NaLiCuF6 (P-31m)

This crystal was modelled from NaLiCuF6 (P312) by rearranging the Li and Cu atoms into a pattern of space group P-31m.

Method
Structure relaxed by PBEsol in the program Quantum ESPRESSO. Also run on that structure: r2SCAN (VASP).

Computing times, on virtual CPUs of a shared AMD EPYC server
Method | k-points | One run
PBEsol (Quantum ESPRESSO) | 7×7×3 | 1.9 min on 16 CPUs
r2SCAN (VASP) | 7×7×3 | not given
PBEsol+DMFT (w2dynamics) | 8×8×4 | not given
One run is the wall time to compute the 18-atom cell from scratch, at fixed geometry with those k-points, plus any analysis of its bands, orbitals and charges, which differs between methods. DMFT's k-points and times are for primitive cells, which can have fewer atoms, and one run covers its bands and all the iterations of its loop.

A machine-learned potential finds that this structure, once disturbed, distorts and gains at least 35 meV per atom. PBEsol often misses the gap of magnetic compounds like this one. The density of states is a broadened average over interpolated bands, and can be 20% or more from the value at the Fermi level itself. Bulk NaLiCuF6 (P-31m order) was computed with parallel spins. At its relaxed geometry under PBEsol, one antiparallel start ends about 60 meV per magnetic atom higher, and no other order was tried.

Structure
The crystal is trigonal (P-31m). Its primitive cell in extended XYZ format, in Å:
18
Lattice="4.9497 0 0 -2.4749 4.2866 0 0 0 10.3525" pbc="T T T"
Li 0 2.858 2.588
Li 2.475 1.429 2.588
Cu 0 2.858 7.764
Cu 2.475 1.429 7.764
F 2.124 0 3.895
F 1.751 0 8.813
F -1.062 1.84 3.895
F -0.876 1.517 8.813
F 1.413 2.447 3.895
F 1.599 2.77 8.813
F -1.413 2.447 1.281
F -1.599 2.77 6.716
F 2.825 0 1.281
F 3.199 0 6.716
F 1.062 1.84 1.281
F 0.876 1.517 6.716
Na 0 0 0.396
Na 0 0 4.78

Properties
Property | Method and value
Formation energy (eV/atom) | PBEsol gives −1.718
Spin moment per atom (μB) | PBEsol gives 0.20, r2SCAN gives 0.07
Volume per atom (Å³) | PBEsol gives 12.20
Density of states within 0.4 eV of E_F (states/eV per atom) | PBEsol gives 0.81, r2SCAN gives 0.42

It has no band gap in PBEsol, and the states at the Fermi level are mainly F p. The hybrid HSE06 in the program VASP has no result, as it failed a test of convergence. The machine-learned potential SevenNet-0 has no result, as it relaxes the crystal to another structure. Dynamical mean-field theory (PBEsol+DMFT in w2dynamics; U = 9.4 eV and J = 0.98 eV on Cu d; a static U of 12 eV on F p) describes the paramagnet at 600 K. Such results depend on U and J, and some true Mott insulators stay metals. The paramagnet is a Fermi liquid. It has a mass enhancement of 1.0 and unscreened d moments of up to 0.9 μB.

Stability
In PBEsol another ordering, of space group P-31c, lies 210 meV/atom lower.